Relaxed structures: Ga4BAs5

One point defect at a time was put into Ga4BAs5: Ga-on-B antisite; As vacancy (next to 4 Ga); B interstitial. The perfect cell has 40 atoms. Its lattice was held, and the atoms relaxed.

A neutral Ga-on-B antisite in Ga4BAs5 (I-4), 40-atom cell, relaxed in r2SCAN (VASP):
{"group": "I-4", "cell": {"a": 12.248, "c": 11.005}, "sites": [["As", "8g", 0.0435, 0.1336, 0.1113], ["As", "8g", 0.0461, 0.635, 0.3581], ["As", "8g", 0.0492, 0.1344, 0.6074], ["As", "8g", 0.0529, 0.6509, 0.8748], ["As", "8g", 0.2446, 0.7472, 0.6292], ["B", "2a", 0, 0, 0], ["B", "2b", 0, 0, 0.5], ["B", "2c", 0, 0.5, 0.25], ["Ga", "2d", 0, 0.5, 0.75], ["Ga", "8g", 0.0918, 0.8083, 0.7501], ["Ga", "8g", 0.0966, 0.3005, 0.0056], ["Ga", "8g", 0.0976, 0.802, 0.2495], ["Ga", "8g", 0.0987, 0.2984, 0.4923]]}

A neutral Ga-on-B antisite in Ga4BAs5 (I-4), 40-atom cell, relaxed in PBEsol (GPAW):
{"group": "I-4", "cell": {"a": 12.273, "c": 11.025}, "sites": [["As", "8g", 0.0428, 0.1326, 0.1102], ["As", "8g", 0.046, 0.634, 0.3568], ["As", "8g", 0.0495, 0.1334, 0.6059], ["As", "8g", 0.0534, 0.6511, 0.8749], ["As", "8g", 0.2438, 0.7469, 0.6298], ["B", "2a", 0, 0, 0], ["B", "2b", 0, 0, 0.5], ["B", "2c", 0, 0.5, 0.25], ["Ga", "2d", 0, 0.5, 0.75], ["Ga", "8g", 0.0907, 0.8095, 0.7502], ["Ga", "8g", 0.0965, 0.3007, 0.0061], ["Ga", "8g", 0.0976, 0.8021, 0.2496], ["Ga", "8g", 0.0985, 0.2982, 0.4914]]}

A neutral As vacancy (next to 4 Ga) in Ga4BAs5 (I-4), 40-atom cell, relaxed in r2SCAN (VASP):
{"group": "I-4", "cell": {"a": 12.248, "c": 11.005}, "sites": [["As", "2a", 0, 0, 0], ["As", "2c", 0, 0.5, 0.25], ["As", "2d", 0, 0.5, 0.75], ["As", "8g", 0.1136, 0.2998, 0.0169], ["As", "8g", 0.1142, 0.7976, 0.7652], ["As", "8g", 0.1151, 0.8005, 0.267], ["As", "8g", 0.1152, 0.2863, 0.5135], ["B", "8g", 0.2475, 0.749, 0.3737], ["Ga", "8g", 0.0455, 0.1292, 0.3829], ["Ga", "8g", 0.0501, 0.6562, 0.6253], ["Ga", "8g", 0.0523, 0.1573, 0.8777], ["Ga", "8g", 0.0568, 0.6546, 0.1272]]}

A neutral As vacancy (next to 4 Ga) in Ga4BAs5 (I-4), 40-atom cell, relaxed in PBEsol (GPAW):
{"group": "I-4", "cell": {"a": 12.273, "c": 11.025}, "sites": [["As", "2a", 0, 0, 0], ["As", "2c", 0, 0.5, 0.25], ["As", "2d", 0, 0.5, 0.75], ["As", "8g", 0.1143, 0.2998, 0.0179], ["As", "8g", 0.1151, 0.801, 0.2691], ["As", "8g", 0.1155, 0.7986, 0.765], ["As", "8g", 0.1169, 0.2854, 0.5145], ["B", "8g", 0.2474, 0.7484, 0.3731], ["Ga", "8g", 0.0449, 0.126, 0.3869], ["Ga", "8g", 0.05, 0.657, 0.6251], ["Ga", "8g", 0.0524, 0.1577, 0.8772], ["Ga", "8g", 0.0574, 0.6554, 0.1272]]}

A neutral B interstitial in Ga4BAs5 (I-4), 40-atom cell, relaxed in r2SCAN (VASP):
{"group": "C2", "cell": {"a": 17.322, "b": 11.005, "c": 12.248, "beta": 135.0}, "sites": [["As", "4c", 0.0391, 0.2295, 0.6778], ["As", "4c", 0.0458, 0.486, 0.1795], ["As", "4c", 0.05, 0.7335, 0.6856], ["As", "4c", 0.0659, 0.992, 0.2141], ["As", "4c", 0.1313, 0.5178, 0.5834], ["As", "4c", 0.133, 0.0116, 0.5916], ["As", "4c", 0.1334, 0.2665, 0.086], ["As", "4c", 0.1627, 0.7587, 0.1188], ["As", "4c", 0.2462, 0.7553, 0.4958], ["As", "4c", 0.2495, 0.4998, 0.9959], ["B", "2a", 0, 0.3761, 0], ["B", "2b", 0, 0.1234, 0.5], ["B", "2b", 0, 0.6266, 0.5], ["B", "4c", 0.0588, 0.8727, 0.0844], ["Ga", "4c", 0.0926, 0.1201, 0.9001], ["Ga", "4c", 0.0936, 0.8728, 0.4057], ["Ga", "4c", 0.0968, 0.3766, 0.3976], ["Ga", "4c", 0.097, 0.627, 0.9023], ["Ga", "4c", 0.1798, 0.3775, 0.7771], ["Ga", "4c", 0.1998, 0.8746, 0.7997], ["Ga", "4c", 0.2045, 0.6173, 0.3058], ["Ga", "4c", 0.2063, 0.1351, 0.3018]]}

A neutral B interstitial in Ga4BAs5 (I-4), 40-atom cell, relaxed in PBEsol (GPAW):
{"group": "C2", "cell": {"a": 17.356, "b": 11.025, "c": 12.273, "beta": 135.0}, "sites": [["As", "4c", 0.0383, 0.2275, 0.6769], ["As", "4c", 0.0454, 0.4849, 0.1781], ["As", "4c", 0.0505, 0.7317, 0.6849], ["As", "4c", 0.0662, 0.9912, 0.2137], ["As", "4c", 0.1303, 0.5188, 0.5822], ["As", "4c", 0.132, 0.013, 0.5914], ["As", "4c", 0.1324, 0.2679, 0.0852], ["As", "4c", 0.1633, 0.7595, 0.1186], ["As", "4c", 0.2455, 0.7563, 0.4946], ["As", "4c", 0.2492, 0.4998, 0.9952], ["B", "2a", 0, 0.3761, 0], ["B", "2b", 0, 0.1239, 0.5], ["B", "2b", 0, 0.6267, 0.5], ["B", "4c", 0.0592, 0.8724, 0.0842], ["Ga", "4c", 0.0921, 0.8729, 0.4053], ["Ga", "4c", 0.0924, 0.1195, 0.9012], ["Ga", "4c", 0.0963, 0.3768, 0.3972], ["Ga", "4c", 0.0967, 0.6271, 0.9024], ["Ga", "4c", 0.1777, 0.3775, 0.7751], ["Ga", "4c", 0.1997, 0.8746, 0.7995], ["Ga", "4c", 0.2039, 0.6169, 0.3051], ["Ga", "4c", 0.2064, 0.1358, 0.3017]]}
